Tetragonal La2Y4LiAg5 from first principles

La2Y4LiAg5 was modelled from LaY2Ag3 (P4/mmm) by replacing 16.7% of the Ag by Li in an ordered pattern.

VASP relaxed the cell in r2SCAN, with PBE PAW potentials (Li_sv, Y_sv, Ag, La), a 520 eV cutoff, Gaussian smearing of 0.1 eV. A copy was also relaxed with PBEsol (VASP), the machine-learned potential PET-OMat-S and BEEF-vdW (VASP).

Computing times, on virtual CPUs of a shared Intel Xeon server
Method | k-points | One run
r2SCAN (VASP) | 6×6×6 | 4.7 min on 8 CPUs
PBEsol (VASP) | 6×6×6 | 1.9 min on 8 CPUs
BEEF-vdW (VASP) | 6×6×6 | 8.1 min on 16 CPUs
PET-OMat-S | n/a | under 1 s on 1 CPU
One run is the wall time to compute the 12-atom cell from scratch, at fixed geometry with those k-points, plus any analysis of its bands, orbitals and charges, which differs between methods.

BEEF-vdW is a GGA with nonlocal correlation for dispersion forces, fitted with surface chemistry in mind. The density of states is a broadened average over interpolated bands, and can be 20% or more from the value at the Fermi level itself.

The crystal is tetragonal (I4/mmm). Its primitive cell in fractional coordinates:
a, b, c = 5.201, 5.201, 11.78 Å; α, β, γ = 102.75°, 102.75°, 90°
Y 0.1683 0.1683 0.3367
Y 0.6683 0.6683 0.3367
Y 0.3317 0.3317 0.6633
Y 0.8317 0.8317 0.6633
Li 0.25 0.75 0.5
Ag 0.75 0.25 0.5
Ag 0.0975 0.5975 0.1949
Ag 0.5917 0.0917 0.1834
Ag 0.4025 0.9025 0.8051
Ag 0.9083 0.4083 0.8166
La 0 0 0
La 0.5 0.5 0

Formation energy (eV/atom): r2SCAN gives −0.261, PBEsol gives −0.240, PET-OMat-S gives −0.254, BEEF-vdW gives −0.233
Volume per atom (Å³): r2SCAN gives 25.23, PBEsol gives 24.17, PET-OMat-S gives 25.59, BEEF-vdW gives 25.91
Bulk modulus (GPa): PET-OMat-S gives 51
Density of states within 0.4 eV of E_F (states/eV per atom): r2SCAN gives 0.83, PBEsol gives 0.94, BEEF-vdW gives 1.05

It has no band gap in r2SCAN.

At 0 K, PET-OMat-S finds no imaginary vibration in a supercell of 48 atoms. Its r2SCAN energy of mixing from LaY2Ag3 and LaY2Li3 in the P4/mmm structure is −14 meV/atom.